Relaxed structures: In4P3Sb

Films of In4P3Sb with (11-20) faces were cut to different thicknesses. Each has the bulk's composition, and bare surfaces. Indices refer to the conventional cell of the ordered crystal (R3m). On the cubic axes of the simpler crystal in which P and Sb aren't told apart, (11-20) is of the type {110}. The in-plane lattice was held at the bulk's, and all atoms relaxed.

In4P3Sb (R3m), relaxed in r2SCAN+D3(BJ)+SOC:
{"group": "R3m", "cell": {"a": 4.263, "c": 41.991}, "sites": [["In", "3a", 0, 0, 0.2518], ["In", "3a", 0, 0, 0.5054], ["In", "3a", 0, 0, 0.744], ["In", "3a", 0, 0, 0.9982], ["P", "3a", 0, 0, 0.191], ["P", "3a", 0, 0, 0.6837], ["P", "3a", 0, 0, 0.9374], ["Sb", "3a", 0, 0, 0.4385]]}

The (11-20) surface of In4P3Sb (R3m), 4.3 Å film, relaxed in r2SCAN:
16
Lattice="14.2767 -0.0027 0 -1.2854 7.3117 0 0 0 15.1313" pbc="T T F"
Sb 3.336 7.052 5.917
P 0.682 1.67 6.355
P 11.15 3.404 6.381
P 7.322 5.144 6.378
In 3.051 1.67 7.241
In 5.862 7.05 7.18
In 13.495 3.492 7.304
In 9.673 5.237 7.282
In 10.316 1.581 7.849
In 12.852 7.148 7.827
In 2.408 5.326 7.89
In 6.504 3.394 7.951
P 7.965 1.489 8.754
P 0.039 5.326 8.777
P 10.507 7.06 8.75
Sb 3.979 3.396 9.215

The (11-20) surface of In4P3Sb (R3m), 4.3 Å film, relaxed in PBEsol:
16
Lattice="14.2114 -0.0007 0 -1.2785 7.2726 0 0 0 15.1313" pbc="T T F"
Sb 3.326 7.026 5.92
P 0.679 1.655 6.344
P 11.099 3.385 6.365
P 7.291 5.125 6.362
In 5.835 7.014 7.197
In 3.033 1.658 7.259
In 13.431 3.469 7.309
In 9.63 5.208 7.289
In 10.269 1.571 7.843
In 12.792 7.106 7.822
In 6.475 3.378 7.934
In 2.394 5.295 7.872
P 7.93 1.489 8.769
P 0.04 5.292 8.787
P 10.46 7.021 8.766
Sb 3.966 3.39 9.211

The (11-20) surface of In4P3Sb (R3m), 6.4 Å film, relaxed in r2SCAN:
24
Lattice="14.2767 -0.0027 0 -1.2854 7.3117 0 0 0 17.2627" pbc="T T F"
Sb 3.256 6.744 5.987
P 0.496 1.365 6.343
P 7.283 5.05 6.347
P 11.042 3.212 6.365
In 2.972 1.619 6.721
In 13.488 3.459 6.923
In 9.723 5.294 6.912
In 5.919 7.123 6.868
In 0.035 0.203 8.631
P 7.957 1.544 8.631
In 10.512 2.015 8.631
Sb 4.001 3.39 8.631
In 6.802 3.891 8.631
P 0.015 5.229 8.631
In 2.556 5.803 8.631
P 10.483 7.041 8.631
In 13.488 3.459 10.34
In 9.723 5.294 10.351
In 5.919 7.123 10.394
In 2.972 1.619 10.542
P 0.496 1.365 10.92
P 11.042 3.212 10.898
P 7.283 5.05 10.916
Sb 3.256 6.744 11.275

The (11-20) surface of In4P3Sb (R3m), 6.4 Å film, relaxed in PBEsol:
24
Lattice="14.2114 -0.0007 0 -1.2785 7.2726 0 0 0 17.2627" pbc="T T F"
Sb 3.242 6.704 5.999
P 0.492 1.347 6.342
P 7.247 5.015 6.341
P 10.988 3.184 6.362
In 2.96 1.609 6.75
In 13.424 3.435 6.944
In 9.677 5.26 6.932
In 5.892 7.081 6.891
In 0.039 0.213 8.631
P 7.924 1.547 8.631
In 10.471 2.016 8.631
Sb 3.989 3.397 8.631
In 6.783 3.89 8.631
P 0.016 5.208 8.631
In 2.541 5.801 8.631
P 10.438 7.01 8.631
In 13.424 3.435 10.319
In 9.677 5.26 10.331
In 5.892 7.081 10.371
In 2.96 1.609 10.512
P 0.492 1.347 10.92
P 10.988 3.184 10.901
P 7.247 5.015 10.921
Sb 3.242 6.704 11.264

The (11-20) surface of In4P3Sb (R3m), 8.5 Å film, relaxed in r2SCAN:
32
Lattice="14.2767 -0.0027 0 -1.2854 7.3117 0 0 0 19.394" pbc="T T F"
Sb 3.289 6.784 5.811
P 0.483 1.361 6.354
P 11.03 3.22 6.367
P 7.297 5.052 6.387
In 2.966 1.534 6.795
In 5.867 7.066 6.981
In 13.444 3.405 7.059
In 9.709 5.251 7.091
In 2.491 5.656 8.305
In 10.472 1.927 8.509
In 6.737 3.78 8.533
In 0.019 0.133 8.552
P 7.939 1.481 8.68
Sb 3.949 3.307 8.694
P -0.013 5.176 8.673
P 10.471 6.997 8.75
P 11.114 3.342 10.644
P 0.63 1.52 10.721
P 7.296 5.137 10.714
Sb 3.307 6.963 10.7
In -0.624 3.789 10.842
In 7.38 0.124 10.861
In 9.829 5.583 10.885
In 3.134 2 11.089
In 10.352 1.595 12.303
In 12.801 7.061 12.335
In 6.51 3.41 12.413
In 2.323 5.19 12.599
P 7.94 1.396 13.007
P -0.16 5.017 13.04
P 10.387 6.875 13.027
Sb 3.931 3.128 13.583

The (11-20) surface of In4P3Sb (R3m), 8.5 Å film, relaxed in PBEsol:
32
Lattice="14.2114 -0.0007 0 -1.2785 7.2726 0 0 0 19.394" pbc="T T F"
Sb 3.28 6.757 5.815
P 0.481 1.347 6.362
P 10.976 3.197 6.37
P 7.26 5.019 6.393
In 2.954 1.521 6.84
In 5.835 7.022 7.013
In 13.378 3.38 7.09
In 9.662 5.217 7.125
In 2.48 5.632 8.289
In 10.426 1.922 8.514
In 6.708 3.766 8.543
In 0.023 0.136 8.561
P 7.904 1.48 8.689
Sb 3.933 3.298 8.724
P -0.008 5.152 8.683
P 10.428 6.966 8.764
P 11.067 3.33 10.63
P 0.631 1.516 10.711
P 7.265 5.117 10.705
Sb 3.294 6.934 10.67
In -0.616 3.772 10.833
In 7.347 0.13 10.851
In 9.786 5.558 10.88
In 3.119 1.996 11.105
In 10.302 1.581 12.269
In 12.738 7.016 12.304
In 6.474 3.385 12.381
In 2.314 5.157 12.554
P 7.9 1.383 13.001
P -0.159 4.983 13.032
P 10.336 6.833 13.024
Sb 3.919 3.121 13.579

The (11-20) surface of In4P3Sb (R3m), 10.7 Å film, relaxed in r2SCAN:
40
Lattice="14.2767 -0.0027 0 -1.2854 7.3117 0 0 0 21.5253" pbc="T T F"
Sb 3.282 6.704 5.822
P 0.437 1.306 6.361
P 11.005 3.175 6.419
P 7.277 5.025 6.403
In 2.933 1.479 6.665
In 13.43 3.371 7.045
In 5.863 7.054 6.967
In 9.69 5.229 7.064
In 2.494 5.64 8.36
Sb 3.963 3.287 8.484
In 0.002 0.12 8.604
In 10.48 1.938 8.616
In 6.742 3.785 8.592
P -0.022 5.165 8.647
P 7.943 1.486 8.663
P 10.463 6.992 8.7
In 7.366 0.1 10.763
P 0.566 1.464 10.763
In 3.078 1.938 10.763
P 11.096 3.294 10.763
In -0.623 3.778 10.763
P 7.304 5.11 10.763
In 9.845 5.574 10.763
Sb 3.289 6.899 10.763
P 10.463 6.992 12.825
In 0.002 0.12 12.921
P 7.943 1.486 12.863
In 10.48 1.938 12.909
In 6.742 3.785 12.933
P -0.022 5.165 12.878
Sb 3.963 3.287 13.041
In 2.494 5.64 13.166
In 13.43 3.371 14.48
In 9.69 5.229 14.461
In 5.863 7.054 14.558
In 2.933 1.479 14.86
P 11.005 3.175 15.107
P 7.277 5.025 15.122
P 0.437 1.306 15.164
Sb 3.282 6.704 15.704

The (11-20) surface of In4P3Sb (R3m), 10.7 Å film, relaxed in PBEsol:
40
Lattice="14.2114 -0.0007 0 -1.2785 7.2726 0 0 0 21.5253" pbc="T T F"
Sb 3.272 6.663 5.843
P 0.43 1.291 6.373
P 10.951 3.152 6.429
P 7.238 4.99 6.415
In 2.919 1.46 6.703
In 5.832 7.009 7.008
In 13.365 3.349 7.083
In 9.64 5.194 7.1
In 2.484 5.62 8.371
Sb 3.948 3.275 8.498
In 0.005 0.125 8.616
In 10.436 1.934 8.629
In 6.715 3.773 8.607
P 7.909 1.487 8.675
P -0.018 5.144 8.661
P 10.418 6.961 8.713
In 7.335 0.104 10.763
P 0.561 1.458 10.763
In 3.061 1.931 10.763
P 11.048 3.28 10.763
In -0.617 3.761 10.763
P 7.272 5.088 10.763
In 9.802 5.547 10.763
Sb 3.279 6.866 10.763
P 10.418 6.961 12.813
In 0.005 0.125 12.91
P 7.909 1.487 12.85
In 10.436 1.934 12.897
In 6.715 3.773 12.919
P -0.018 5.144 12.864
Sb 3.948 3.275 13.027
In 2.484 5.62 13.155
In 13.365 3.349 14.442
In 9.64 5.194 14.426
In 5.832 7.009 14.518
In 2.919 1.46 14.822
P 10.951 3.152 15.096
P 7.238 4.99 15.111
P 0.43 1.291 15.152
Sb 3.272 6.663 15.682

The (11-20) surface of In4P3Sb (R3m), 10.7 Å film, relaxed in r2SCAN+D3(BJ)+SOC:
40
Lattice="14.2125 -0.0005 0 -1.2785 7.2724 0 0 0 21.5253" pbc="T T F"
Sb 3.269 6.664 5.824
P 0.432 1.291 6.366
P 10.953 3.154 6.423
P 7.241 4.995 6.408
In 2.921 1.472 6.673
In 5.837 7.021 6.976
In 13.37 3.355 7.053
In 9.647 5.205 7.071
In 2.486 5.616 8.364
Sb 3.947 3.269 8.493
In 0.004 0.121 8.611
In 10.434 1.932 8.623
In 6.713 3.77 8.599
P 7.907 1.481 8.671
P -0.019 5.137 8.655
P 10.417 6.957 8.708
In 7.332 0.102 10.763
P 0.561 1.456 10.763
In 3.062 1.93 10.763
P 11.048 3.278 10.763
In -0.617 3.76 10.763
P 7.271 5.084 10.763
In 9.802 5.546 10.763
Sb 3.277 6.862 10.763
P 10.417 6.957 12.817
In 0.004 0.121 12.915
P 7.907 1.481 12.854
In 10.434 1.932 12.902
In 6.713 3.77 12.926
P -0.019 5.137 12.87
Sb 3.947 3.269 13.032
In 2.486 5.616 13.161
In 13.37 3.355 14.472
In 9.647 5.205 14.455
In 5.837 7.021 14.549
In 2.921 1.472 14.853
P 10.953 3.154 15.103
P 7.241 4.995 15.118
P 0.432 1.291 15.159
Sb 3.269 6.664 15.701
